Relaxed structures from a DFT study of Sc on Zr's site in ZrO2 (Pca21)

They can include metastable forms and reference structures, such as a clean host or a free molecule. Learned potentials proposed many of the starting structures, and made any amorphous part.

A periodic cell (O64ScZr31, charge -1), relaxed in r2SCAN:
96
Lattice="10.5722 0 0 5.2861 -10.1442 0 5.2861 0 -10.1948" pbc="T T T"
Sc 10.747 -8.95 -10.176
Zr 16.023 -3.896 -10.192
O 14.63 -9.957 -8.923
O 19.909 -9.958 -8.919
O 12.005 -5.254 -8.915
O 17.288 -5.264 -8.914
O 9.362 -4.885 -8.914
O 14.646 -4.886 -8.911
O 6.712 -0.201 -8.902
O 11.985 -0.194 -8.925
O 16.569 -7.961 -8.37
O 8.634 -7.254 -8.354
O 13.932 -7.265 -8.372
O 5.994 -2.884 -8.367
O 11.282 -2.882 -8.365
O 8.638 -2.196 -8.371
O 13.928 -2.195 -8.369
O 11.294 -7.943 -8.334
Zr 13.032 -8.959 -7.658
Zr 18.352 -8.973 -7.669
Zr 15.702 -6.258 -7.654
Zr 7.766 -3.891 -7.651
Zr 5.126 -1.163 -7.671
Zr 10.402 -1.181 -7.659
Zr 10.417 -6.264 -7.648
Zr 13.057 -3.888 -7.65
O 9.149 -9.954 -6.367
O 14.432 -9.959 -6.375
O 6.498 -5.26 -6.363
O 11.79 -5.258 -6.362
O 9.14 -4.883 -6.359
O 14.432 -4.886 -6.364
O 6.499 -0.188 -6.36
O 11.795 -0.192 -6.38
O 7.228 -7.956 -5.831
O 12.516 -7.959 -5.804
O 9.871 -7.257 -5.807
O 15.153 -7.262 -5.828
O 7.223 -2.883 -5.818
O 12.511 -2.885 -5.816
O 4.581 -2.191 -5.823
O 9.868 -2.19 -5.828
Zr 10.737 -8.958 -5.093
Zr 16.027 -8.964 -5.115
Zr 8.089 -6.261 -5.094
Zr 13.384 -6.258 -5.095
Zr 5.449 -3.888 -5.094
Zr 10.733 -3.886 -5.095
Zr 8.096 -1.184 -5.1
Zr 13.384 -1.184 -5.103
O 9.36 -9.963 -3.819
O 14.652 -9.956 -3.83
O 6.726 -5.251 -3.814
O 12.003 -5.258 -3.818
O 9.364 -4.888 -3.814
O 14.65 -4.894 -3.811
O 6.722 -0.186 -3.815
O 12 -0.183 -3.832
O 11.28 -7.959 -3.265
O 5.996 -7.948 -3.299
O 8.641 -7.266 -3.272
O 13.919 -7.265 -3.274
O 5.994 -2.877 -3.272
O 11.282 -2.88 -3.269
O 3.352 -2.192 -3.273
O 8.642 -2.194 -3.282
Zr 7.746 -8.961 -2.536
Zr 13.068 -8.968 -2.542
Zr 5.123 -6.278 -2.522
Zr 10.41 -6.261 -2.549
Zr 7.771 -3.883 -2.547
Zr 13.052 -3.888 -2.548
Zr 5.125 -1.18 -2.548
Zr 10.42 -1.165 -2.535
O 14.41 -9.995 -1.296
O 9.149 -9.949 -1.273
O 11.791 -5.265 -1.27
O 6.497 -5.244 -1.267
O 3.858 -4.869 -1.266
O 9.139 -4.893 -1.267
O 1.238 -0.207 -1.281
O 6.493 -0.185 -1.271
O 7.222 -7.936 -0.751
O 12.502 -7.963 -0.717
O 4.561 -7.256 -0.735
O 9.87 -7.258 -0.72
O 1.937 -2.891 -0.717
O 7.217 -2.873 -0.725
O 4.572 -2.182 -0.723
O 9.863 -2.207 -0.725
Zr 10.727 -8.962 -0.006
Zr 8.077 -6.272 -0.005
Zr 13.404 -6.273 -0.007
Zr 5.445 -3.879 -0.001
Zr 2.78 -1.165 -0.011
Zr 8.104 -1.169 -0.005

A periodic cell (O64ScZr31, charge +1), relaxed in r2SCAN:
96
Lattice="10.5722 0 0 5.2861 -10.1442 0 5.2861 0 -10.1948" pbc="T T T"
Zr 13.415 -6.123 -10.169
Zr 10.722 -3.898 -10.193
Zr 16.003 -3.833 -10.181
Zr 13.356 -1.175 -10.19
Zr 18.52 -6.188 -10.103
Sc 10.713 -9.215 -10.05
O 14.64 -9.955 -8.934
O 19.881 -10.023 -8.866
O 11.97 -5.268 -8.909
O 17.244 -5.225 -8.879
O 9.323 -4.884 -8.912
O 14.623 -4.877 -8.907
O 6.72 -0.24 -8.894
O 11.973 -0.175 -8.925
O 8.686 -7.307 -8.478
O 16.592 -7.906 -8.427
O 13.916 -7.267 -8.406
O 11.265 -2.887 -8.386
O 8.637 -2.185 -8.371
O 13.908 -2.221 -8.358
O 11.274 -8.006 -8.272
O 5.98 -2.892 -8.332
Zr 18.345 -8.977 -7.667
Zr 10.397 -1.186 -7.654
Zr 13.03 -8.951 -7.64
Zr 10.411 -6.286 -7.648
Zr 15.67 -6.263 -7.621
Zr 7.776 -3.857 -7.613
Zr 13.023 -3.884 -7.622
Zr 5.112 -1.203 -7.612
O 14.432 -9.963 -6.377
O 6.489 -5.257 -6.363
O 9.132 -4.905 -6.359
O 14.41 -4.894 -6.357
O 11.791 -0.194 -6.386
O 9.136 -9.957 -6.348
O 11.77 -5.273 -6.342
O 6.501 -0.193 -6.348
O 7.21 -7.942 -5.898
O 12.523 -7.965 -5.776
O 9.846 -7.271 -5.824
O 15.133 -7.262 -5.831
O 7.218 -2.873 -5.804
O 12.485 -2.889 -5.815
O 4.557 -2.19 -5.805
O 9.852 -2.204 -5.827
Zr 10.737 -8.96 -5.101
Zr 16.018 -8.967 -5.134
Zr 8.084 -6.279 -5.107
Zr 13.365 -6.257 -5.069
Zr 5.443 -3.878 -5.116
Zr 10.72 -3.89 -5.078
Zr 8.094 -1.166 -5.094
Zr 13.366 -1.199 -5.106
O 9.337 -9.958 -3.817
O 14.649 -9.941 -3.825
O 12.003 -5.259 -3.785
O 6.717 -5.232 -3.841
O 9.346 -4.891 -3.81
O 14.638 -4.847 -3.817
O 6.704 -0.187 -3.812
O 11.983 -0.193 -3.848
O 6.073 -7.924 -3.395
O 11.291 -7.939 -3.267
O 8.637 -7.276 -3.275
O 5.997 -2.867 -3.283
O 3.333 -2.189 -3.256
O 8.654 -2.165 -3.263
O 13.999 -7.266 -3.23
O 11.29 -2.885 -3.238
Zr 5.22 -6.215 -2.664
Zr 7.757 -9.015 -2.622
Zr 13.066 -8.959 -2.56
Zr 10.391 -6.256 -2.557
Zr 7.769 -3.849 -2.56
Zr 5.12 -1.185 -2.557
Zr 13.057 -3.898 -2.521
Zr 10.414 -1.156 -2.539
O 14.411 -9.955 -1.263
O 9.125 -9.925 -1.265
O 6.535 -5.19 -1.302
O 3.875 -5.118 -1.252
O 9.16 -4.824 -1.26
O 1.273 -0.198 -1.286
O 6.477 -0.163 -1.266
O 11.734 -5.257 -1.235
O 5.441 -7.432 -0.85
O 6.91 -7.772 -0.779
O 4.552 -2.232 -0.761
O 12.566 -7.918 -0.735
O 9.731 -7.293 -0.749
O 1.965 -2.934 -0.68
O 7.215 -2.861 -0.722
O 9.888 -2.137 -0.694
Zr 10.725 -8.955 -0.006
Zr 2.805 -1.18 -0.013

A periodic cell (O64ScZr31, atomic moments summing to 0.9 μB), relaxed in r2SCAN:
96
Lattice="10.5722 0 0 5.2861 -10.1442 0 5.2861 0 -10.1948" pbc="T T T"
Sc 10.747 -8.971 -10.17
Zr 16.021 -3.894 -10.19
O 14.631 -9.956 -8.918
O 19.908 -9.956 -8.915
O 12.005 -5.255 -8.91
O 17.289 -5.265 -8.908
O 9.361 -4.886 -8.913
O 14.647 -4.888 -8.908
O 6.709 -0.2 -8.904
O 11.984 -0.196 -8.924
O 16.573 -7.957 -8.371
O 8.64 -7.259 -8.358
O 13.935 -7.273 -8.377
O 5.998 -2.882 -8.367
O 11.287 -2.881 -8.366
O 8.642 -2.198 -8.371
O 13.933 -2.2 -8.372
O 11.299 -7.938 -8.338
Zr 13.035 -8.968 -7.653
Zr 18.351 -8.98 -7.664
Zr 5.124 -1.163 -7.666
Zr 10.403 -1.183 -7.654
Zr 10.418 -6.257 -7.642
Zr 15.704 -6.254 -7.647
Zr 7.767 -3.891 -7.644
Zr 13.059 -3.889 -7.643
O 9.15 -9.954 -6.363
O 14.434 -9.96 -6.372
O 6.499 -5.26 -6.36
O 11.79 -5.26 -6.358
O 9.142 -4.885 -6.358
O 14.433 -4.888 -6.362
O 6.501 -0.188 -6.359
O 11.797 -0.193 -6.377
O 7.223 -7.953 -5.832
O 12.512 -7.958 -5.805
O 9.867 -7.262 -5.812
O 15.148 -7.266 -5.828
O 7.221 -2.882 -5.817
O 12.507 -2.885 -5.815
O 4.578 -2.192 -5.825
O 9.866 -2.192 -5.828
Zr 10.735 -8.963 -5.093
Zr 16.025 -8.968 -5.115
Zr 8.088 -6.258 -5.095
Zr 13.38 -6.255 -5.095
Zr 5.446 -3.887 -5.095
Zr 10.732 -3.886 -5.092
Zr 8.096 -1.185 -5.1
Zr 13.384 -1.186 -5.101
O 9.358 -9.962 -3.815
O 14.648 -9.953 -3.826
O 6.721 -5.255 -3.811
O 12.002 -5.26 -3.813
O 9.361 -4.888 -3.813
O 14.647 -4.891 -3.811
O 6.719 -0.191 -3.814
O 11.996 -0.187 -3.83
O 11.284 -7.955 -3.266
O 6.003 -7.944 -3.301
O 8.647 -7.273 -3.276
O 13.927 -7.27 -3.275
O 5.997 -2.877 -3.271
O 11.283 -2.879 -3.266
O 3.355 -2.197 -3.274
O 8.646 -2.199 -3.283
Zr 10.414 -6.255 -2.551
Zr 7.748 -8.97 -2.54
Zr 13.068 -8.976 -2.547
Zr 5.125 -6.267 -2.533
Zr 7.77 -3.885 -2.546
Zr 13.051 -3.889 -2.545
Zr 5.124 -1.181 -2.547
Zr 10.419 -1.162 -2.533
O 14.407 -9.994 -1.294
O 9.147 -9.948 -1.267
O 11.788 -5.267 -1.264
O 6.492 -5.249 -1.261
O 3.859 -4.877 -1.265
O 9.138 -4.895 -1.266
O 1.24 -0.207 -1.277
O 6.494 -0.184 -1.269
O 7.21 -7.923 -0.759
O 12.496 -7.95 -0.725
O 4.544 -7.279 -0.746
O 9.861 -7.27 -0.726
O 1.935 -2.891 -0.717
O 7.214 -2.873 -0.727
O 4.569 -2.184 -0.726
O 9.863 -2.207 -0.725
Zr 10.728 -8.975 -0.001
Zr 8.078 -6.258 0.001
Zr 13.395 -6.258 -0.001
Zr 5.444 -3.878 0.001
Zr 2.782 -1.169 -0.007
Zr 8.104 -1.172 -0.003

A periodic cell (O128ScZr63, charge -1), relaxed in r2SCAN:
192
Lattice="0 10.1442 10.1948 0 10.1442 -10.1948 -10.5722 10.1442 0" pbc="T T T"
O -1.242 10.332 -8.919
O -3.863 15.033 -8.915
O -6.502 15.402 -8.918
O -9.146 20.086 -8.902
O -1.945 13.04 -8.353
O -7.221 18.094 -8.366
Zr -0.167 8.982 -7.673
Zr -2.796 11.32 -7.665
Zr -5.447 14.032 -7.653
Zr -8.095 16.404 -7.646
O -1.424 10.336 -6.365
O -4.073 15.029 -6.369
O -6.715 15.402 -6.367
O -9.361 20.101 -6.361
O -0.71 7.953 -5.823
O -3.349 12.335 -5.819
O -5.992 13.024 -5.824
O -0.705 13.032 -5.806
O -8.637 17.404 -5.816
O -3.354 17.406 -5.824
O -5.998 18.098 -5.823
O -8.631 22.475 -5.803
Zr -2.475 8.96 -5.105
Zr -5.12 11.326 -5.104
Zr -7.769 14.032 -5.096
Zr -2.482 14.031 -5.101
Zr -10.416 16.401 -5.095
Zr -5.125 16.401 -5.103
Zr -7.771 19.106 -5.103
Zr -10.408 21.475 -5.1
O -1.217 5.251 -3.815
O -3.855 9.957 -3.821
O -6.498 10.326 -3.823
O -1.214 10.331 -3.818
O -9.138 15.035 -3.817
O -3.858 15.033 -3.82
O -6.499 15.405 -3.819
O -1.213 15.402 -3.815
O -9.145 20.102 -3.815
O -3.86 20.1 -3.82
O -6.504 20.476 -3.819
O -9.146 25.174 -3.815
O -1.933 7.953 -3.275
O -4.574 12.335 -3.276
O -7.214 13.026 -3.279
O -1.936 13.026 -3.27
O -9.866 17.411 -3.273
O -4.581 17.409 -3.276
O -7.224 18.099 -3.274
O -1.935 18.093 -3.283
O -9.867 22.479 -3.266
O -7.225 23.171 -3.27
Zr -2.805 6.254 -2.554
Zr -5.449 8.96 -2.552
Zr -0.162 8.961 -2.552
Zr -2.804 11.328 -2.555
Zr -5.45 14.032 -2.553
Zr -0.164 14.034 -2.55
Zr -8.092 16.399 -2.552
Zr -2.804 16.407 -2.55
Zr -5.452 19.105 -2.554
Zr -8.094 21.474 -2.552
Zr -0.17 3.864 -2.523
Zr -8.109 11.329 -2.534
O -1.432 5.279 -1.267
O -4.068 9.958 -1.273
O -6.7 10.338 -1.272
O -1.429 10.332 -1.271
O -9.361 15.045 -1.27
O -4.073 15.029 -1.269
O -6.717 15.401 -1.273
O -1.431 15.4 -1.269
O -9.361 20.105 -1.27
O -4.089 20.104 -1.272
O -6.722 20.475 -1.271
O -9.36 25.171 -1.268
O -8.635 12.355 -0.752
O -0.731 2.89 -0.735
O -3.355 7.267 -0.729
O -5.998 7.955 -0.729
O -0.71 7.96 -0.724
O -3.35 12.334 -0.727
O -5.984 13.03 -0.723
O -0.71 13.025 -0.724
O -8.642 17.414 -0.727
O -3.358 17.407 -0.727
O -6 18.096 -0.726
O -0.71 18.085 -0.724
O -8.64 22.479 -0.723
O -3.365 22.473 -0.722
O -6.002 23.171 -0.727
O -8.633 27.538 -0.716
Zr -2.461 3.874 -0.008
Zr -5.126 6.258 -0.005
Zr -7.788 8.978 -0.01
Zr -2.484 8.961 -0.006
Sc -10.398 11.337 0.021
Zr -5.126 11.328 -0.006
Zr -7.779 14.018 -0.007
Zr -2.484 14.032 -0.005
Zr -10.415 16.402 -0.003
Zr -5.126 16.399 -0.005
Zr -7.772 19.105 -0.005
Zr -2.475 19.119 -0.008
Zr -10.414 21.473 -0.005
Zr -5.13 21.473 -0.005
Zr -7.769 24.179 -0.004
Zr -10.41 26.546 0.002
O -1.213 5.263 1.279
O -3.863 9.956 1.276
O -6.505 10.333 1.274
O -1.219 10.331 1.275
O -9.143 15.035 1.277
O -3.858 15.029 1.278
O -6.498 15.408 1.283
O -1.218 15.399 1.28
O -9.149 20.103 1.275
O -3.875 20.097 1.274
O -6.508 20.475 1.278
O -9.143 25.17 1.284
O -4.578 7.265 1.823
O -1.937 7.952 1.819
O -4.578 12.336 1.822
O -7.214 13.026 1.822
O -1.937 13.023 1.821
O -9.863 17.411 1.823
O -4.582 17.403 1.828
O -7.223 18.099 1.822
O -1.935 18.091 1.823
O -9.866 22.479 1.821
O -4.582 22.475 1.823
O -7.221 23.169 1.819
O -9.869 27.547 1.829
O -9.852 12.343 1.865
Zr -0.158 3.877 2.545
Zr -2.805 6.25 2.541
Zr -5.456 8.961 2.542
Zr -0.166 8.96 2.542
Zr -8.112 11.329 2.535
Zr -2.81 11.327 2.543
Zr -5.451 14.034 2.543
Zr -0.163 14.032 2.545
Zr -8.091 16.4 2.544
Zr -2.805 16.402 2.545
Zr -5.448 19.105 2.543
Zr -8.092 21.473 2.541
O -1.433 5.263 3.834
O -4.075 9.958 3.826
O -6.716 10.329 3.826
O -1.432 10.328 3.821
O -9.355 15.032 3.831
O -4.074 15.031 3.828
O -6.716 15.404 3.828
O -1.429 15.402 3.828
O -9.357 20.102 3.819
O -4.067 20.098 3.824
O -6.713 20.476 3.824
O -9.364 25.174 3.831
O -0.709 7.953 4.366
O -3.355 12.334 4.368
O -5.994 13.03 4.375
O -0.715 13.023 4.362
O -8.638 17.409 4.373
O -3.352 17.407 4.373
O -5.994 18.098 4.371
O -8.637 22.483 4.359
Zr -2.481 8.958 5.095
Zr -5.128 11.328 5.093
Zr -7.769 14.033 5.098
Zr -2.482 14.031 5.093
Zr -10.412 16.404 5.099
Zr -5.126 16.401 5.094
Zr -7.767 19.108 5.093
Zr -10.411 21.472 5.086
O -1.214 10.332 6.364
O -3.86 15.03 6.373
O -6.501 15.404 6.377
O -9.147 20.107 6.363
O -4.587 12.335 6.919
O -1.945 13.021 6.911
O -9.863 17.409 6.925
O -4.578 17.407 6.919
O -7.221 18.097 6.918
O -9.863 22.484 6.894
Zr -2.798 11.32 7.65
Zr -5.447 14.032 7.642
Zr -8.095 16.404 7.647
Zr -0.154 8.983 7.661
O -1.454 10.295 8.898
O -4.072 15.031 8.92
O -6.715 15.402 8.925
O -9.33 20.079 8.914

A periodic cell (O128ScZr63, charge +1), relaxed in r2SCAN:
192
Lattice="0 10.1442 10.1948 0 10.1442 -10.1948 -10.5722 10.1442 0" pbc="T T T"
O -1.253 10.255 -8.857
O -3.884 15.066 -8.883
O -6.5 15.4 -8.911
O -9.137 20.041 -8.889
O -1.873 12.982 -8.471
O -7.205 18.082 -8.392
Zr -2.787 11.313 -7.651
Zr -8.085 16.399 -7.656
Zr -0.163 8.921 -7.611
Zr -5.46 14.034 -7.636
O -4.078 15.041 -6.359
O -6.719 15.397 -6.362
O -9.356 20.101 -6.353
O -1.432 10.327 -6.341
O -3.36 12.347 -5.852
O -0.718 7.955 -5.802
O -5.996 13.021 -5.832
O -0.723 13.019 -5.833
O -8.635 17.419 -5.833
O -3.347 17.411 -5.801
O -5.997 18.099 -5.825
O -8.625 22.476 -5.792
Zr -2.49 8.956 -5.085
Zr -5.115 11.33 -5.113
Zr -7.765 14.011 -5.116
Zr -2.49 14.035 -5.099
Zr -10.396 16.413 -5.127
Zr -5.131 16.407 -5.092
Zr -7.764 19.122 -5.104
Zr -10.412 21.472 -5.099
O -1.2 5.298 -3.821
O -3.869 9.965 -3.82
O -6.518 10.336 -3.836
O -1.219 10.329 -3.808
O -3.867 15.029 -3.815
O -9.127 15.054 -3.848
O -6.505 15.4 -3.815
O -1.221 15.399 -3.819
O -9.144 20.107 -3.816
O -3.847 20.104 -3.818
O -6.491 20.494 -3.822
O -9.145 25.177 -3.819
O -1.943 7.949 -3.259
O -4.579 12.339 -3.288
O -7.218 13.016 -3.286
O -1.941 13.021 -3.279
O -9.846 17.419 -3.29
O -4.58 17.411 -3.264
O -7.206 18.131 -3.27
O -1.925 18.099 -3.269
O -9.865 22.483 -3.27
O -7.208 23.179 -3.261
Zr -0.052 3.931 -2.671
Zr -5.446 8.959 -2.569
Zr -0.163 8.959 -2.559
Zr -8.099 11.277 -2.633
Zr -5.457 14.03 -2.561
Zr -0.165 14.031 -2.551
Zr -8.073 16.444 -2.561
Zr -2.804 16.4 -2.56
Zr -5.432 19.128 -2.551
Zr -8.09 21.478 -2.557
Zr -2.782 6.241 -2.52
Zr -2.808 11.331 -2.546
O -1.397 5.026 -1.257
O -4.082 9.951 -1.27
O -1.437 10.315 -1.264
O -6.73 10.377 -1.279
O -4.075 15.015 -1.264
O -9.309 15.107 -1.311
O -1.43 15.406 -1.27
O -6.673 15.455 -1.27
O -9.363 20.102 -1.273
O -4.055 20.133 -1.268
O -6.705 20.492 -1.276
O -9.362 25.169 -1.273
O -0.735 7.891 -0.762
O -8.961 12.537 -0.791
O -10.418 12.875 -0.842
O -6.145 12.99 -0.751
O -3.329 7.228 -0.697
O -5.987 7.981 -0.741
O -3.405 12.352 -0.738
O -0.732 13.013 -0.738
O -8.628 17.429 -0.716
O -3.342 17.405 -0.733
O -5.976 18.127 -0.714
O -0.69 18.106 -0.704
O -8.632 22.479 -0.724
O -3.212 22.506 -0.73
O -5.953 23.178 -0.72
O -8.632 27.54 -0.716
Zr -5.157 6.292 0.009
Zr -7.77 8.966 -0.02
Zr -2.491 8.96 -0.002
Zr -5.141 11.327 -0.006
Zr -2.486 14.035 -0.004
Zr -7.718 14.17 0.021
Zr -10.406 16.391 -0.002
Zr -5.095 16.428 -0.011
Zr -7.757 19.12 -0.009
Zr -2.475 19.1 0.005
Zr -10.412 21.473 -0.01
Zr -5.1 21.48 -0.004
Zr -7.762 24.176 -0.009
Zr -10.41 26.535 0.001
Zr -2.601 3.956 0.091
Sc -10.424 11.078 0.15
O -1.236 5.262 1.279
O -3.869 9.967 1.269
O -6.517 10.335 1.271
O -1.216 10.323 1.269
O -9.158 15.031 1.279
O -3.869 15.026 1.285
O -6.514 15.431 1.274
O -1.216 15.384 1.275
O -9.143 20.101 1.266
O -3.859 20.107 1.283
O -6.479 20.491 1.265
O -9.137 25.162 1.271
O -4.572 7.283 1.83
O -1.934 7.968 1.823
O -4.587 12.339 1.819
O -7.227 13.039 1.791
O -1.935 13.016 1.816
O -9.868 17.404 1.812
O -4.575 17.407 1.823
O -7.227 18.118 1.843
O -1.931 18.055 1.828
O -9.863 22.472 1.814
O -4.523 22.525 1.783
O -7.204 23.165 1.814
O -9.872 27.516 1.848
O -9.857 12.29 1.9
Zr -0.149 3.858 2.545
Zr -5.458 8.973 2.547
Zr -0.157 8.964 2.537
Zr -2.805 11.328 2.54
Zr -0.156 14.027 2.539
Zr -5.44 19.106 2.538
Zr -8.082 21.467 2.523
Zr -2.795 6.294 2.581
Zr -8.104 11.343 2.555
Zr -5.449 14.032 2.556
Zr -8.099 16.42 2.563
Zr -2.805 16.384 2.554
O -1.431 5.247 3.829
O -4.063 9.961 3.826
O -6.707 10.335 3.828
O -1.419 10.332 3.818
O -9.357 15.029 3.828
O -4.068 15.018 3.847
O -6.711 15.407 3.825
O -1.424 15.395 3.83
O -9.342 20.09 3.808
O -4.063 20.104 3.824
O -6.7 20.474 3.814
O -9.352 25.169 3.819
O -8.628 22.473 4.323
O -0.71 7.945 4.358
O -3.335 12.338 4.377
O -5.992 13.026 4.368
O -0.702 13.033 4.37
O -8.642 17.402 4.373
O -3.351 17.404 4.377
O -5.985 18.096 4.378
Zr -2.467 8.967 5.101
Zr -5.111 11.333 5.096
Zr -7.764 14.038 5.101
Zr -2.468 14.028 5.109
Zr -10.419 16.395 5.1
Zr -5.111 16.4 5.105
Zr -7.754 19.093 5.067
Zr -10.402 21.466 5.056
O -9.144 20.09 6.343
O -1.194 10.333 6.374
O -3.831 15.031 6.404
O -6.492 15.407 6.378
O -9.787 22.503 6.801
O -4.535 12.351 6.923
O -1.84 13.019 6.948
O -9.865 17.409 6.927
O -4.553 17.403 6.939
O -7.214 18.102 6.915
Zr -2.761 11.326 7.636
Zr -5.44 14.035 7.643
Zr -8.097 16.403 7.643
Zr -0.15 8.969 7.663
O -1.422 10.315 8.938
O -6.721 15.41 8.929
O -9.298 20.107 8.903
O -4.099 15.053 8.955

A periodic cell (O128ScZr63, atomic moments summing to 0.8 μB), relaxed in r2SCAN:
192
Lattice="0 10.1442 10.1948 0 10.1442 -10.1948 -10.5722 10.1442 0" pbc="T T T"
O -1.238 10.317 -8.909
O -3.869 15.05 -8.903
O -6.502 15.4 -8.915
O -9.143 20.072 -8.902
O -1.946 13.051 -8.355
O -7.216 18.092 -8.37
Zr -0.168 8.97 -7.658
Zr -2.789 11.328 -7.663
Zr -8.094 16.403 -7.652
Zr -5.453 14.031 -7.644
O -1.425 10.339 -6.362
O -4.077 15.035 -6.364
O -6.718 15.402 -6.365
O -9.358 20.1 -6.361
O -0.715 7.962 -5.821
O -3.353 12.336 -5.823
O -5.998 13.026 -5.826
O -0.708 13.034 -5.803
O -8.636 17.408 -5.818
O -3.357 17.411 -5.819
O -5.998 18.102 -5.819
O -8.633 22.476 -5.802
Zr -2.484 8.965 -5.104
Zr -5.123 11.328 -5.105
Zr -7.77 14.027 -5.103
Zr -2.486 14.035 -5.1
Zr -10.41 16.416 -5.117
Zr -5.131 16.403 -5.098
Zr -7.769 19.113 -5.105
Zr -10.41 21.474 -5.099
O -1.219 5.271 -3.833
O -3.864 9.961 -3.823
O -6.509 10.334 -3.825
O -1.22 10.333 -3.818
O -9.149 15.037 -3.824
O -3.864 15.034 -3.816
O -6.508 15.406 -3.818
O -1.218 15.403 -3.816
O -9.148 20.101 -3.817
O -3.86 20.096 -3.821
O -6.503 20.477 -3.817
O -9.147 25.173 -3.816
O -1.941 7.957 -3.271
O -4.581 12.338 -3.276
O -7.223 13.025 -3.28
O -1.941 13.029 -3.268
O -9.869 17.408 -3.275
O -4.584 17.409 -3.271
O -7.224 18.102 -3.269
O -1.934 18.096 -3.285
O -9.866 22.475 -3.26
O -7.217 23.174 -3.263
Zr -0.148 3.909 -2.616
Zr -5.454 8.969 -2.561
Zr -0.165 8.965 -2.556
Zr -2.809 11.332 -2.554
Zr -5.459 14.032 -2.553
Zr -0.166 14.034 -2.553
Zr -8.093 16.41 -2.554
Zr -2.808 16.407 -2.55
Zr -5.447 19.109 -2.551
Zr -8.092 21.474 -2.553
Zr -2.808 6.262 -2.547
Zr -8.116 11.327 -2.547
O -1.429 5.233 -1.272
O -4.071 9.956 -1.273
O -1.43 10.333 -1.273
O -6.709 10.352 -1.271
O -9.391 15.019 -1.27
O -4.083 15.028 -1.267
O -6.732 15.401 -1.27
O -1.435 15.4 -1.27
O -9.359 20.101 -1.272
O -4.072 20.128 -1.273
O -6.716 20.476 -1.269
O -9.36 25.166 -1.27
O -0.73 2.802 -0.761
O -8.711 12.37 -0.751
O -3.351 7.259 -0.718
O -5.996 7.963 -0.733
O -0.716 7.952 -0.731
O -3.365 12.338 -0.727
O -6.024 13.018 -0.727
O -0.712 13.025 -0.722
O -8.641 17.402 -0.727
O -3.359 17.413 -0.728
O -5.997 18.102 -0.725
O -0.705 18.089 -0.723
O -8.627 22.475 -0.718
O -3.264 22.5 -0.726
O -5.959 23.169 -0.721
O -8.626 27.526 -0.704
Zr -2.516 3.946 0.034
Zr -5.14 6.274 0.001
Zr -7.775 8.967 -0.013
Zr -2.486 8.966 -0.007
Zr -5.13 11.324 -0.004
Zr -7.782 14.031 0.001
Zr -2.486 14.033 -0.003
Zr -10.416 16.406 -0.003
Zr -5.129 16.401 -0.004
Zr -7.77 19.103 -0.007
Zr -2.469 19.115 -0.004
Zr -10.412 21.474 -0.007
Zr -5.124 21.463 0.006
Zr -7.764 24.178 -0.004
Zr -10.411 26.541 0.001
Sc -10.363 11.217 0.05
O -1.215 5.258 1.275
O -3.863 9.96 1.275
O -6.511 10.332 1.276
O -1.219 10.331 1.271
O -9.15 15.034 1.279
O -3.863 15.03 1.279
O -6.507 15.405 1.278
O -1.217 15.396 1.277
O -9.146 20.102 1.272
O -3.867 20.1 1.274
O -6.498 20.478 1.269
O -9.141 25.163 1.278
O -4.578 7.272 1.827
O -1.935 7.957 1.821
O -4.581 12.336 1.825
O -7.221 13.026 1.821
O -1.938 13.026 1.825
O -9.864 17.411 1.818
O -4.583 17.403 1.826
O -7.223 18.104 1.824
O -1.935 18.086 1.821
O -9.868 22.475 1.823
O -4.568 22.488 1.81
O -7.215 23.167 1.818
O -9.872 27.537 1.838
O -9.862 12.332 1.862
Zr -5.456 8.968 2.547
Zr -0.162 8.963 2.539
Zr -8.111 11.333 2.542
Zr -2.809 11.33 2.542
Zr -5.454 14.033 2.544
Zr -0.161 14.033 2.543
Zr -8.094 16.401 2.547
Zr -2.806 16.4 2.542
Zr -5.444 19.104 2.545
Zr -8.092 21.472 2.536
Zr -0.156 3.868 2.555
Zr -2.803 6.272 2.564
O -1.431 5.265 3.833
O -4.071 9.963 3.826
O -6.714 10.337 3.828
O -1.424 10.335 3.818
O -9.355 15.033 3.832
O -4.072 15.027 3.831
O -6.713 15.407 3.827
O -1.43 15.405 3.823
O -9.353 20.1 3.816
O -4.066 20.104 3.822
O -6.711 20.477 3.819
O -9.361 25.176 3.826
O -8.64 22.483 4.35
O -0.71 7.954 4.364
O -3.349 12.334 4.377
O -5.992 13.032 4.378
O -0.713 13.035 4.375
O -8.64 17.409 4.373
O -3.354 17.408 4.373
O -5.994 18.102 4.375
Zr -2.478 8.963 5.091
Zr -5.126 11.331 5.095
Zr -7.768 14.036 5.097
Zr -2.488 14.037 5.086
Zr -10.413 16.402 5.099
Zr -5.126 16.403 5.094
Zr -7.768 19.108 5.09
Zr -10.41 21.472 5.074
O -1.216 10.338 6.362
O -3.856 15.033 6.382
O -6.502 15.406 6.376
O -9.153 20.114 6.36
O -4.568 12.335 6.928
O -1.921 13.031 6.931
O -9.864 17.407 6.928
O -4.579 17.41 6.925
O -7.225 18.102 6.922
O -9.857 22.499 6.878
Zr -2.784 11.312 7.629
Zr -5.443 14.034 7.639
Zr -8.096 16.402 7.646
Zr -0.156 8.975 7.652
O -1.433 10.302 8.901
O -4.08 15.04 8.936
O -6.713 15.398 8.924
O -9.312 20.053 8.908
